Relaxed structures: Ga4Te3Se

In Ga4Te3Se, one Te atom in 18 (site 3 of 3) was replaced by P, Sb or Bi. All runs used one cell of 48 atoms, in which the atoms and the lattice relaxed.

Ga4Te3Se (P-3m1), relaxed in r2SCAN+D3(BJ):
{"group": "P-3m1", "cell": {"a": 3.996, "c": 33.487}, "sites": [["Ga", "2d", "1/3", "2/3", 0.0797], ["Ga", "2d", "1/3", "2/3", 0.1523], ["Ga", "2d", "1/3", "2/3", 0.5919], ["Ga", "2d", "1/3", "2/3", 0.6642], ["Se", "2d", "1/3", "2/3", 0.9514], ["Te", "2d", "1/3", "2/3", 0.2974], ["Te", "2d", "1/3", "2/3", 0.4466], ["Te", "2d", "1/3", "2/3", 0.8093]]}

Ga4Te3Se (P-3m1), relaxed in PBE+D3(BJ):
{"group": "P-3m1", "cell": {"a": 4.006, "c": 32.947}, "sites": [["Ga", "2d", "1/3", "2/3", 0.0908], ["Ga", "2d", "1/3", "2/3", 0.1647], ["Ga", "2d", "1/3", "2/3", 0.5798], ["Ga", "2d", "1/3", "2/3", 0.654], ["Se", "2d", "1/3", "2/3", 0.4525], ["Te", "2d", "1/3", "2/3", 0.3062], ["Te", "2d", "1/3", "2/3", 0.7955], ["Te", "2d", "1/3", "2/3", 0.949]]}

P substituting for Te (site 3 of 3) in Ga4Te3Se (P-3m1), 1 in 18, relaxed in r2SCAN+D3(BJ):
{"group": "P31m", "cell": {"a": 6.909, "c": 32.933}, "sites": [["Ga", "1a", 0, 0, 0.0927], ["Ga", "1a", 0, 0, 0.1666], ["Ga", "1a", 0, 0, 0.5883], ["Ga", "1a", 0, 0, 0.6618], ["Ga", "2b", "1/3", "2/3", 0.0923], ["Ga", "2b", "1/3", "2/3", 0.1662], ["Ga", "2b", "1/3", "2/3", 0.5882], ["Ga", "2b", "1/3", "2/3", 0.6617], ["Ga", "3c", 0, 0.301, 0.9194], ["Ga", "3c", 0, 0.3291, 0.8453], ["Ga", "3c", 0, 0.3333, 0.4018], ["Ga", "3c", 0, 0.3333, 0.3279], ["P", "1a", 0, 0, 0.9505], ["Se", "1a", 0, 0, 0.2962], ["Se", "2b", "1/3", "2/3", 0.2963], ["Se", "3c", 0, 0.3337, 0.1982], ["Te", "1a", 0, 0, 0.441], ["Te", "1a", 0, 0, 0.8044], ["Te", "2b", "1/3", "2/3", 0.4409], ["Te", "2b", "1/3", "2/3", 0.807], ["Te", "2b", "1/3", "2/3", 0.9524], ["Te", "3c", 0, 0.3321, 0.0535], ["Te", "3c", 0, 0.3333, 0.549], ["Te", "3c", 0, 0.3335, 0.7009]]}

P substituting for Te (site 3 of 3) in Ga4Te3Se (P-3m1), 1 in 18, relaxed in PBE+D3(BJ):
{"group": "P31m", "cell": {"a": 6.924, "c": 32.399}, "sites": [["Ga", "1a", 0, 0, 0.0915], ["Ga", "1a", 0, 0, 0.167], ["Ga", "1a", 0, 0, 0.5875], ["Ga", "1a", 0, 0, 0.6627], ["Ga", "2b", "1/3", "2/3", 0.0909], ["Ga", "2b", "1/3", "2/3", 0.1665], ["Ga", "2b", "1/3", "2/3", 0.5874], ["Ga", "2b", "1/3", "2/3", 0.6625], ["Ga", "3c", 0, 0.2984, 0.9198], ["Ga", "3c", 0, 0.3286, 0.8442], ["Ga", "3c", 0, 0.3333, 0.4036], ["Ga", "3c", 0, 0.3333, 0.328], ["P", "1a", 0, 0, 0.9534], ["Se", "1a", 0, 0, 0.2951], ["Se", "2b", "1/3", "2/3", 0.2951], ["Se", "3c", 0, 0.3338, 0.1998], ["Te", "1a", 0, 0, 0.4441], ["Te", "1a", 0, 0, 0.8015], ["Te", "2b", "1/3", "2/3", 0.4441], ["Te", "2b", "1/3", "2/3", 0.8045], ["Te", "2b", "1/3", "2/3", 0.9535], ["Te", "3c", 0, 0.3316, 0.0506], ["Te", "3c", 0, 0.3332, 0.5468], ["Te", "3c", 0, 0.3337, 0.7031]]}

Sb substituting for Te (site 3 of 3) in Ga4Te3Se (P-3m1), 1 in 18, relaxed in r2SCAN+D3(BJ):
{"group": "P31m", "cell": {"a": 6.941, "c": 33.006}, "sites": [["Ga", "1a", 0, 0, 0.0944], ["Ga", "1a", 0, 0, 0.1681], ["Ga", "1a", 0, 0, 0.5873], ["Ga", "1a", 0, 0, 0.6607], ["Ga", "2b", "1/3", "2/3", 0.0943], ["Ga", "2b", "1/3", "2/3", 0.1681], ["Ga", "2b", "1/3", "2/3", 0.5872], ["Ga", "2b", "1/3", "2/3", 0.6606], ["Ga", "3c", 0, 0.3209, 0.9168], ["Ga", "3c", 0, 0.3327, 0.8431], ["Ga", "3c", 0, 0.3333, 0.4022], ["Ga", "3c", 0, 0.3333, 0.3285], ["Sb", "1a", 0, 0, 0.9567], ["Se", "1a", 0, 0, 0.2972], ["Se", "2b", "1/3", "2/3", 0.2972], ["Se", "3c", 0, 0.3334, 0.1996], ["Te", "1a", 0, 0, 0.441], ["Te", "1a", 0, 0, 0.8039], ["Te", "2b", "1/3", "2/3", 0.441], ["Te", "2b", "1/3", "2/3", 0.8044], ["Te", "2b", "1/3", "2/3", 0.9518], ["Te", "3c", 0, 0.333, 0.0556], ["Te", "3c", 0, 0.3333, 0.5484], ["Te", "3c", 0, 0.3335, 0.6994]]}

Sb substituting for Te (site 3 of 3) in Ga4Te3Se (P-3m1), 1 in 18, relaxed in PBE+D3(BJ):
{"group": "P31m", "cell": {"a": 6.955, "c": 32.491}, "sites": [["Ga", "1a", 0, 0, 0.0931], ["Ga", "1a", 0, 0, 0.1684], ["Ga", "1a", 0, 0, 0.5866], ["Ga", "1a", 0, 0, 0.6616], ["Ga", "2b", "1/3", "2/3", 0.0929], ["Ga", "2b", "1/3", "2/3", 0.1684], ["Ga", "2b", "1/3", "2/3", 0.5865], ["Ga", "2b", "1/3", "2/3", 0.6615], ["Ga", "3c", 0, 0.3189, 0.9172], ["Ga", "3c", 0, 0.3328, 0.8419], ["Ga", "3c", 0, 0.3333, 0.4039], ["Ga", "3c", 0, 0.3333, 0.3286], ["Sb", "1a", 0, 0, 0.9594], ["Se", "1a", 0, 0, 0.296], ["Se", "2b", "1/3", "2/3", 0.296], ["Se", "3c", 0, 0.3334, 0.2011], ["Te", "1a", 0, 0, 0.4441], ["Te", "1a", 0, 0, 0.8012], ["Te", "2b", "1/3", "2/3", 0.4441], ["Te", "2b", "1/3", "2/3", 0.8018], ["Te", "2b", "1/3", "2/3", 0.9534], ["Te", "3c", 0, 0.3328, 0.0528], ["Te", "3c", 0, 0.3332, 0.5463], ["Te", "3c", 0, 0.3335, 0.7017]]}

Bi substituting for Te (site 3 of 3) in Ga4Te3Se (P-3m1), 1 in 18, relaxed in r2SCAN+D3(BJ):
{"group": "P31m", "cell": {"a": 6.942, "c": 33.123}, "sites": [["Bi", "1a", 0, 0, 0.9597], ["Ga", "1a", 0, 0, 0.0954], ["Ga", "1a", 0, 0, 0.1689], ["Ga", "1a", 0, 0, 0.587], ["Ga", "1a", 0, 0, 0.6602], ["Ga", "2b", "1/3", "2/3", 0.0955], ["Ga", "2b", "1/3", "2/3", 0.169], ["Ga", "2b", "1/3", "2/3", 0.587], ["Ga", "2b", "1/3", "2/3", 0.6601], ["Ga", "3c", 0, 0.3216, 0.9153], ["Ga", "3c", 0, 0.3327, 0.842], ["Ga", "3c", 0, 0.3333, 0.4024], ["Ga", "3c", 0, 0.3333, 0.329], ["Se", "1a", 0, 0, 0.2977], ["Se", "2b", "1/3", "2/3", 0.2977], ["Se", "3c", 0, 0.3332, 0.2003], ["Te", "1a", 0, 0, 0.441], ["Te", "1a", 0, 0, 0.8028], ["Te", "2b", "1/3", "2/3", 0.441], ["Te", "2b", "1/3", "2/3", 0.8034], ["Te", "2b", "1/3", "2/3", 0.9507], ["Te", "3c", 0, 0.3332, 0.5482], ["Te", "3c", 0, 0.3335, 0.0569], ["Te", "3c", 0, 0.3335, 0.6987]]}

Bi substituting for Te (site 3 of 3) in Ga4Te3Se (P-3m1), 1 in 18, relaxed in PBE+D3(BJ):
{"group": "P31m", "cell": {"a": 6.957, "c": 32.608}, "sites": [["Bi", "1a", 0, 0, 0.962], ["Ga", "1a", 0, 0, 0.0942], ["Ga", "1a", 0, 0, 0.1693], ["Ga", "1a", 0, 0, 0.5861], ["Ga", "1a", 0, 0, 0.6609], ["Ga", "2b", "1/3", "2/3", 0.0943], ["Ga", "2b", "1/3", "2/3", 0.1695], ["Ga", "2b", "1/3", "2/3", 0.5861], ["Ga", "2b", "1/3", "2/3", 0.6608], ["Ga", "3c", 0, 0.3203, 0.9157], ["Ga", "3c", 0, 0.3329, 0.8407], ["Ga", "3c", 0, 0.3333, 0.4041], ["Ga", "3c", 0, 0.3333, 0.329], ["Se", "1a", 0, 0, 0.2966], ["Se", "2b", "1/3", "2/3", 0.2966], ["Se", "3c", 0, 0.3332, 0.202], ["Te", "1a", 0, 0, 0.4442], ["Te", "1a", 0, 0, 0.8002], ["Te", "2b", "1/3", "2/3", 0.4441], ["Te", "2b", "1/3", "2/3", 0.8006], ["Te", "2b", "1/3", "2/3", 0.9523], ["Te", "3c", 0, 0.3332, 0.546], ["Te", "3c", 0, 0.3335, 0.7008], ["Te", "3c", 0, 0.3337, 0.0543]]}
